Relaxed structures: Co15ReFe16

A second Re atom was put on Co sites at different distances from the first, in Re-doped CoFe. All runs used one cell of 32 atoms, in which the atoms and the lattice relaxed.

Co15ReFe16 (Fm-3m), spin-polarized, relaxed in r2SCAN:
{"group": "Fm-3m", "cell": {"a": 11.396}, "sites": [["Co", "4b", 0, 0, 0.5], ["Co", "8c", 0.25, 0.25, 0.25], ["Co", "24d", 0, 0.25, 0.25], ["Co", "24e", 0, 0, 0.2501], ["Fe", "32f", 0.1245, 0.1245, 0.3755], ["Fe", "32f", 0.1274, 0.1274, 0.1274], ["Re", "4a", 0, 0, 0]]}

Co15ReFe16 (Fm-3m), spin-polarized, relaxed in PBEsol:
{"group": "Fm-3m", "cell": {"a": 11.248}, "sites": [["Co", "4b", 0, 0, 0.5], ["Co", "8c", 0.25, 0.25, 0.25], ["Co", "24d", 0, 0.25, 0.25], ["Co", "24e", 0, 0, 0.2504], ["Fe", "32f", 0.1248, 0.1248, 0.3752], ["Fe", "32f", 0.1272, 0.1272, 0.1272], ["Re", "4a", 0, 0, 0]]}

Co7ReFe8 (I4/mmm), close pair, spin-polarized, relaxed in r2SCAN:
{"group": "I4/mmm", "cell": {"a": 8.117, "c": 11.398}, "sites": [["Co", "4e", 0, 0, 0.3745], ["Co", "8g", 0, 0.5, 0.1256], ["Co", "16m", 0.2493, 0.2493, 0.3747], ["Fe", "8i", 0, 0.2625, 0], ["Fe", "8j", 0, 0.2475, 0.5], ["Fe", "16n", 0, 0.2533, 0.2519], ["Re", "4e", 0, 0, 0.1217]]}

Co7ReFe8 (I4/mmm), close pair, spin-polarized, relaxed in PBEsol:
{"group": "I4/mmm", "cell": {"a": 7.988, "c": 11.248}, "sites": [["Co", "4e", 0, 0, 0.3759], ["Co", "8g", 0, 0.5, 0.126], ["Co", "16m", 0.2496, 0.2496, 0.3751], ["Fe", "8i", 0, 0.2611, 0], ["Fe", "8j", 0, 0.2489, 0.5], ["Fe", "16n", 0, 0.253, 0.2522], ["Re", "4e", 0, 0, 0.1232]]}

Co7ReFe8 (Cmmm), middle pair, spin-polarized, relaxed in r2SCAN:
{"group": "Cmmm", "cell": {"a": 8.095, "b": 11.419, "c": 4.06}, "sites": [["Co", "2c", 0, 0.5, 0.5], ["Co", "4e", 0.25, 0.25, 0], ["Co", "4g", 0.2495, 0.5, 0], ["Co", "4j", 0, 0.2498, 0.5], ["Fe", "4i", 0, 0.1297, 0], ["Fe", "4i", 0, 0.3758, 0], ["Fe", "8q", 0.244, 0.3733, 0.5], ["Re", "2d", 0, 0, 0.5]]}

Co7ReFe8 (Cmmm), middle pair, spin-polarized, relaxed in PBEsol:
{"group": "Cmmm", "cell": {"a": 7.977, "b": 11.282, "c": 3.986}, "sites": [["Co", "2c", 0, 0.5, 0.5], ["Co", "4e", 0.25, 0.25, 0], ["Co", "4g", 0.2498, 0.5, 0], ["Co", "4j", 0, 0.251, 0.5], ["Fe", "4i", 0, 0.1296, 0], ["Fe", "4i", 0, 0.3757, 0], ["Fe", "8q", 0.2458, 0.3729, 0.5], ["Re", "2d", 0, 0, 0.5]]}

Co7ReFe8 (Fd-3m), far pair, spin-polarized, relaxed in r2SCAN:
{"group": "Fd-3m", "origin": 2, "cell": {"a": 11.452}, "sites": [["Co", "8b", 0.125, 0.125, 0.625], ["Co", "48f", 0.1247, 0.375, 0.875], ["Fe", "16c", 0, 0, 0], ["Fe", "16d", 0, 0, 0.5], ["Fe", "32e", 0.0028, 0.0028, 0.7472], ["Re", "8a", 0.125, 0.125, 0.125]]}

Co7ReFe8 (Fd-3m), far pair, spin-polarized, relaxed in PBEsol:
{"group": "Fd-3m", "origin": 2, "cell": {"a": 11.282}, "sites": [["Co", "8b", 0.125, 0.125, 0.625], ["Co", "48f", 0.1243, 0.375, 0.875], ["Fe", "16c", 0, 0, 0], ["Fe", "16d", 0, 0, 0.5], ["Fe", "32e", 0.002, 0.002, 0.748], ["Re", "8a", 0.125, 0.125, 0.125]]}
